Relaxed structures: TiSe

The outermost plane of Se on both faces of a (100) film of TiSe was replaced by B or S. The film has 12 atoms in its cell. They relaxed, at the in-plane lattice that an earlier step gave it.

A (100) film of TiSe, about 10 Å thick, relaxed in PBEsol (VASP):
12
Lattice="3.4089 0 0 0 6.1752 0 0 0 22.1572" pbc="T T F"
Se 0.852 0.418 6.169
Ti 2.557 1.126 7.885
Ti 0.852 5.016 8.046
Se 0.852 2.66 9.165
Se 2.557 5.683 9.767
Ti 2.557 1.922 11.02
Ti 0.852 4.253 11.137
Se 0.852 0.492 12.39
Se 2.557 3.515 12.992
Ti 2.557 1.159 14.111
Ti 0.852 5.05 14.272
Se 2.557 5.757 15.989

A (100) film of TiSe, about 10 Å thick, with B for the outermost Se, spin-polarized, relaxed in PBEsol (VASP):
12
Lattice="3.4089 0 0 0 6.1752 0 0 0 22.8327" pbc="T T F"
B 0.852 0.408 7.251
Ti 2.557 1.245 8.156
Ti 0.852 4.87 8.315
Se 0.852 2.619 9.613
Se 2.557 5.658 9.994
Ti 2.557 1.871 11.361
Ti 0.852 4.304 11.471
Se 0.852 0.517 12.839
Se 2.557 3.556 13.22
Ti 2.557 1.305 14.517
Ti 0.852 4.93 14.677
B 2.557 5.767 15.582

A (100) film of TiSe, about 10 Å thick, with S for the outermost Se, relaxed in PBEsol (VASP):
12
Lattice="3.4089 0 0 0 6.1752 0 0 0 22.8327" pbc="T T F"
S 0.852 0.425 6.694
Ti 2.557 1.115 8.211
Ti 0.852 5.021 8.396
Se 0.852 2.662 9.502
Se 2.557 5.688 10.107
Ti 2.557 1.927 11.358
Ti 0.852 4.249 11.475
Se 0.852 0.487 12.726
Se 2.557 3.513 13.33
Ti 2.557 1.154 14.436
Ti 0.852 5.06 14.621
S 2.557 5.751 16.139
